Relaxed structures: PtCoOSe

A uniaxial stress strained PtCoOSe along [11-20]. Positive strain is tensile. Indices refer to the conventional cell of the ordered crystal (R3m). The atoms and the rest of the lattice relaxed, so that the only stress is the imposed one.

PtCoOSe (R3m), -3% uniaxial strain along [11-20], relaxed in PBE (VASP):
{"group": "Cm", "cell": {"a": 5.514, "b": 3.045, "c": 6.953, "beta": 105.72}, "sites": [["Co", "2a", 0.4916, 0, 0.4733], ["O", "2a", 0.1124, 0, 0.3259], ["Pt", "2a", 0.0088, 0, 0.0273], ["Se", "2a", 0.3872, 0.5, 0.6736]]}

PtCoOSe (R3m), -1.5% uniaxial strain along [11-20], relaxed in PBE (VASP):
{"group": "Cm", "cell": {"a": 5.475, "b": 3.092, "c": 6.93, "beta": 105.45}, "sites": [["Co", "2a", 0.0086, 0.5, 0.5266], ["O", "2a", 0.3893, 0.5, 0.6736], ["Pt", "2a", 0.491, 0.5, 0.9728], ["Se", "2a", 0.1111, 0, 0.3271]]}

PtCoOSe (R3m), +1.5% uniaxial strain along [11-20], relaxed in PBE (VASP):
{"group": "Cm", "cell": {"a": 5.4, "b": 3.186, "c": 6.885, "beta": 104.97}, "sites": [["Co", "2a", 0.4909, 0, 0.4735], ["O", "2a", 0.1074, 0, 0.3275], ["Pt", "2a", 0.0093, 0, 0.0273], ["Se", "2a", 0.3924, 0.5, 0.6717]]}

PtCoOSe (R3m), +3% uniaxial strain along [11-20], relaxed in PBE (VASP):
{"group": "Cm", "cell": {"a": 5.365, "b": 3.233, "c": 6.865, "beta": 104.77}, "sites": [["Co", "2a", 0.4905, 0, 0.4734], ["O", "2a", 0.1059, 0, 0.3281], ["Pt", "2a", 0.0095, 0, 0.0273], ["Se", "2a", 0.3941, 0.5, 0.6712]]}

PtCoOSe (R3m), +3% uniaxial strain along [11-20], other dimensions held, relaxed in PBE (VASP):
{"group": "Cm", "cell": {"a": 5.437, "b": 3.233, "c": 6.908, "beta": 105.21}, "sites": [["Co", "2a", 0.4906, 0, 0.4738], ["O", "2a", 0.1066, 0, 0.328], ["Pt", "2a", 0.0096, 0, 0.0274], ["Se", "2a", 0.3933, 0.5, 0.6707]]}
